Relaxed structures: Ni2Te

Biaxial strain was applied to Ni2Te in the (010) plane. Positive strain is tensile. The atoms and the rest of the lattice relaxed, so that the only stress is the imposed one.

Ni2Te (Cmcm), relaxed in LDA (VASP):
{"group": "Cmcm", "cell": {"a": 3.543, "b": 15.336, "c": 3.578}, "sites": [["Ni", "4c", 0, 0.054, 0.75], ["Ni", "4c", 0, 0.4452, 0.75], ["Te", "4c", 0, 0.1648, 0.25]]}

Ni2Te (Cmcm), +0.5% biaxial strain in the (010) plane, relaxed in r2SCAN+rVV10 (our DFT code):
{"group": "Cmcm", "cell": {"a": 3.618, "b": 15.721, "c": 3.658}, "sites": [["Ni", "4c", 0, 0.0527, 0.75], ["Ni", "4c", 0, 0.4465, 0.75], ["Te", "4c", 0, 0.1593, 0.25]]}

Ni2Te (Cmcm), +0.5% biaxial strain in the (010) plane, relaxed in rVV10 (our DFT code):
{"group": "Cmcm", "cell": {"a": 3.693, "b": 15.891, "c": 3.731}, "sites": [["Ni", "4c", 0, 0.0533, 0.75], ["Ni", "4c", 0, 0.4459, 0.75], ["Te", "4c", 0, 0.1612, 0.25]]}

Ni2Te (Cmcm), +0.5% biaxial strain in the (010) plane, relaxed in LDA (CP2K):
{"group": "Cmcm", "cell": {"a": 3.545, "b": 15.564, "c": 3.58}, "sites": [["Ni", "4c", 0, 0.0527, 0.75], ["Ni", "4c", 0, 0.4465, 0.75], ["Te", "4c", 0, 0.1645, 0.25]]}

Ni2Te (Cmcm), +1% biaxial strain in the (010) plane, relaxed in r2SCAN+rVV10 (our DFT code):
{"group": "Cmcm", "cell": {"a": 3.636, "b": 15.632, "c": 3.676}, "sites": [["Ni", "4c", 0, 0.0527, 0.75], ["Ni", "4c", 0, 0.4467, 0.75], ["Te", "4c", 0, 0.1591, 0.25]]}

Ni2Te (Cmcm), +1% biaxial strain in the (010) plane, relaxed in rVV10 (our DFT code):
{"group": "Cmcm", "cell": {"a": 3.712, "b": 15.8, "c": 3.75}, "sites": [["Ni", "4c", 0, 0.0533, 0.75], ["Ni", "4c", 0, 0.4461, 0.75], ["Te", "4c", 0, 0.1611, 0.25]]}

Ni2Te (Cmcm), +1% biaxial strain in the (010) plane, relaxed in LDA (CP2K):
{"group": "Cmcm", "cell": {"a": 3.562, "b": 15.472, "c": 3.598}, "sites": [["Ni", "4c", 0, 0.0527, 0.75], ["Ni", "4c", 0, 0.4467, 0.75], ["Te", "4c", 0, 0.1644, 0.25]]}

Ni2Te (Cmcm), +1.5% biaxial strain in the (010) plane, relaxed in r2SCAN+rVV10 (our DFT code):
{"group": "Cmcm", "cell": {"a": 3.654, "b": 15.543, "c": 3.694}, "sites": [["Ni", "4c", 0, 0.0526, 0.75], ["Ni", "4c", 0, 0.4469, 0.75], ["Te", "4c", 0, 0.1589, 0.25]]}

Ni2Te (Cmcm), +1.5% biaxial strain in the (010) plane, relaxed in rVV10 (our DFT code):
{"group": "Cmcm", "cell": {"a": 3.73, "b": 15.71, "c": 3.769}, "sites": [["Ni", "4c", 0, 0.0533, 0.75], ["Ni", "4c", 0, 0.4462, 0.75], ["Te", "4c", 0, 0.1609, 0.25]]}

Ni2Te (Cmcm), +1.5% biaxial strain in the (010) plane, relaxed in LDA (VASP):
{"group": "Cmcm", "cell": {"a": 3.596, "b": 15.074, "c": 3.632}, "sites": [["Ni", "4c", 0, 0.0541, 0.75], ["Ni", "4c", 0, 0.4456, 0.75], ["Te", "4c", 0, 0.1644, 0.25]]}

Ni2Te (Cmcm), +1.5% biaxial strain in the (010) plane, other dimensions held, relaxed in r2SCAN+rVV10 (our DFT code):
{"group": "Cmcm", "cell": {"a": 3.654, "b": 15.812, "c": 3.694}, "sites": [["Ni", "4c", 0, 0.0519, 0.75], ["Ni", "4c", 0, 0.4476, 0.75], ["Te", "4c", 0, 0.1566, 0.25]]}

Ni2Te (Cmcm), +1.5% biaxial strain in the (010) plane, other dimensions held, relaxed in rVV10 (our DFT code):
{"group": "Cmcm", "cell": {"a": 3.73, "b": 15.984, "c": 3.769}, "sites": [["Ni", "4c", 0, 0.0525, 0.75], ["Ni", "4c", 0, 0.4469, 0.75], ["Te", "4c", 0, 0.1587, 0.25]]}

Ni2Te (Cmcm), +1.5% biaxial strain in the (010) plane, other dimensions held, relaxed in LDA (CP2K):
{"group": "Cmcm", "cell": {"a": 3.58, "b": 15.672, "c": 3.616}, "sites": [["Ni", "4c", 0, 0.0518, 0.75], ["Ni", "4c", 0, 0.4475, 0.75], ["Te", "4c", 0, 0.1618, 0.25]]}
